Relaxed structures: Ti2AlC

The amount of Sc in Ti2AlC was varied, by putting it in place of one Ti atom in cells of 32 and 8 atoms. In each cell the atoms and the lattice relaxed.

Ti2AlC (P63/mmc), relaxed in r2SCAN+D3(BJ)-ATM (our DFT code):
{"group": "P6_3/mmc", "cell": {"a": 3.044, "c": 13.666}, "sites": [["Al", "2c", "1/3", "2/3", 0.25], ["C", "2a", 0, 0, 0], ["Ti", "4f", "1/3", "2/3", 0.5838]]}

Ti2AlC (P63/mmc), relaxed in LDA (CP2K):
{"group": "P6_3/mmc", "cell": {"a": 3.012, "c": 13.479}, "sites": [["Al", "2c", "1/3", "2/3", 0.25], ["C", "2a", 0, 0, 0], ["Ti", "4f", "1/3", "2/3", 0.5838]]}

Sc substituting for Ti in Ti2AlC (P63/mmc), 6.25% Sc, relaxed in r2SCAN (our DFT code):
{"group": "P3m1", "cell": {"a": 6.136, "c": 13.789}, "sites": [["Al", "1a", 0, 0, 0.2497], ["Al", "1c", "2/3", "1/3", 0.7491], ["Al", "3d", 0.0015, 0.5007, 0.249], ["Al", "3d", 0.1738, 0.3477, 0.7537], ["C", "1b", "1/3", "2/3", 0.0013], ["C", "1b", "1/3", "2/3", 0.4989], ["C", "3d", 0.333, 0.1665, 0.0006], ["C", "3d", 0.3403, 0.1702, 0.4964], ["Sc", "1a", 0, 0, 0.591], ["Ti", "1a", 0, 0, 0.9173], ["Ti", "1c", "2/3", "1/3", 0.0839], ["Ti", "1c", "2/3", "1/3", 0.4129], ["Ti", "3d", 0.0001, 0.5001, 0.9184], ["Ti", "3d", 0.1661, 0.3321, 0.4158], ["Ti", "3d", 0.1665, 0.333, 0.0837], ["Ti", "3d", 0.5005, 0.0009, 0.5811]]}

Sc substituting for Ti in Ti2AlC (P63/mmc), 6.25% Sc, relaxed in PBEsol (our DFT code):
{"group": "P3m1", "cell": {"a": 6.1, "c": 13.711}, "sites": [["Al", "1a", 0, 0, 0.2497], ["Al", "1c", "2/3", "1/3", 0.749], ["Al", "3d", 0.0014, 0.5007, 0.2491], ["Al", "3d", 0.173, 0.3461, 0.7537], ["C", "1b", "1/3", "2/3", 0.0013], ["C", "1b", "1/3", "2/3", 0.4989], ["C", "3d", 0.3331, 0.1665, 0.0007], ["C", "3d", 0.3399, 0.1699, 0.4964], ["Sc", "1a", 0, 0, 0.5905], ["Ti", "1a", 0, 0, 0.9176], ["Ti", "1c", "2/3", "1/3", 0.0837], ["Ti", "1c", "2/3", "1/3", 0.4131], ["Ti", "3d", 0.1662, 0.3324, 0.4159], ["Ti", "3d", 0.1666, 0.3331, 0.0835], ["Ti", "3d", 0.5, 0.0001, 0.9185], ["Ti", "3d", 0.5005, 0.0009, 0.5809]]}

Sc substituting for Ti in Ti2AlC (P63/mmc), 6.25% Sc, relaxed in r2SCAN+D3(BJ)-ATM (our DFT code):
{"group": "P3m1", "cell": {"a": 6.115, "c": 13.737}, "sites": [["Al", "1a", 0, 0, 0.2497], ["Al", "1c", "2/3", "1/3", 0.7491], ["Al", "3d", 0.0015, 0.5008, 0.2491], ["Al", "3d", 0.1737, 0.3475, 0.7536], ["C", "1b", "1/3", "2/3", 0.0014], ["C", "1b", "1/3", "2/3", 0.4989], ["C", "3d", 0.333, 0.1665, 0.0007], ["C", "3d", 0.3402, 0.1701, 0.4964], ["Sc", "1a", 0, 0, 0.5912], ["Ti", "1a", 0, 0, 0.9169], ["Ti", "1c", "2/3", "1/3", 0.0842], ["Ti", "1c", "2/3", "1/3", 0.4126], ["Ti", "3d", 0.0001, 0.5, 0.9181], ["Ti", "3d", 0.1661, 0.3322, 0.4154], ["Ti", "3d", 0.1665, 0.333, 0.084], ["Ti", "3d", 0.5004, 0.0009, 0.5815]]}

Sc substituting for Ti in Ti2AlC (P63/mmc), 6.25% Sc, relaxed in HSE06 (our DFT code):
{"group": "P3m1", "cell": {"a": 6.114, "c": 13.741}, "sites": [["Al", "1a", 0, 0, 0.2498], ["Al", "1c", "2/3", "1/3", 0.7491], ["Al", "3d", 0.001, 0.5005, 0.2489], ["Al", "3d", 0.1733, 0.3466, 0.7539], ["C", "1b", "1/3", "2/3", 0.0013], ["C", "1b", "1/3", "2/3", 0.4989], ["C", "3d", 0.3331, 0.1665, 0.0006], ["C", "3d", 0.3408, 0.1704, 0.4963], ["Sc", "1a", 0, 0, 0.5909], ["Ti", "1a", 0, 0, 0.9178], ["Ti", "1c", "2/3", "1/3", 0.0834], ["Ti", "1c", "2/3", "1/3", 0.413], ["Ti", "3d", 0.0002, 0.5001, 0.9188], ["Ti", "3d", 0.1659, 0.3318, 0.4162], ["Ti", "3d", 0.1665, 0.333, 0.0833], ["Ti", "3d", 0.5005, 0.001, 0.5807]]}

Sc substituting for Ti in Ti2AlC (P63/mmc), 25% Sc, relaxed in r2SCAN (our DFT code):
8
Lattice="3.1034 0 0 -1.5517 2.6876 0 0 0 14.0413" pbc="T T T"
C 0 0 0.05
Ti 1.552 0.896 1.188
Al 0 1.792 3.461
Ti 1.552 0.896 5.767
C 0 0 6.835
Sc 0 1.792 8.206
Al 1.552 0.896 10.675
Ti 0 1.792 12.961

Sc substituting for Ti in Ti2AlC (P63/mmc), 25% Sc, relaxed in PBEsol (our DFT code):
8
Lattice="3.0825 0 0 -1.5413 2.6695 0 0 0 13.9651" pbc="T T T"
C 0 0 0.051
Ti 1.541 0.89 1.18
Al 0 1.78 3.444
Ti 1.541 0.89 5.735
C 0 0 6.8
Sc 0 1.78 8.155
Al 1.541 0.89 10.619
Ti 0 1.78 12.894

Sc substituting for Ti in Ti2AlC (P63/mmc), 25% Sc, relaxed in r2SCAN+D3(BJ)-ATM (our DFT code):
8
Lattice="3.0924 0 0 -1.5462 2.6781 0 0 0 13.9887" pbc="T T T"
C 0 0 0.05
Ti 1.546 0.893 1.188
Al 0 1.785 3.449
Ti 1.546 0.893 5.741
C 0 0 6.81
Sc 0 1.785 8.18
Al 1.546 0.893 10.635
Ti 0 1.785 12.908

Sc substituting for Ti in Ti2AlC (P63/mmc), 25% Sc, relaxed in HSE06 (our DFT code):
8
Lattice="3.0949 0 0 -1.5474 2.6803 0 0 0 13.9913" pbc="T T T"
C 0 0 0.049
Ti 1.547 0.893 1.177
Al 0 1.787 3.447
Ti 1.547 0.893 5.748
C 0 0 6.805
Sc 0 1.787 8.178
Al 1.547 0.893 10.642
Ti 0 1.787 12.922

Sc substituting for Ti in Ti2AlC (P63/mmc), 25% Sc, relaxed in LDA (CP2K):
8
Lattice="3.0556 0 0 -1.5278 2.6462 0 0 0 13.8087" pbc="T T T"
C 0 0 0.053
Ti 1.528 0.882 1.174
Al 0 1.764 3.404
Ti 1.528 0.882 5.664
C 0 0 6.719
Sc 0 1.764 8.067
Al 1.528 0.882 10.503
Ti 0 1.764 12.745
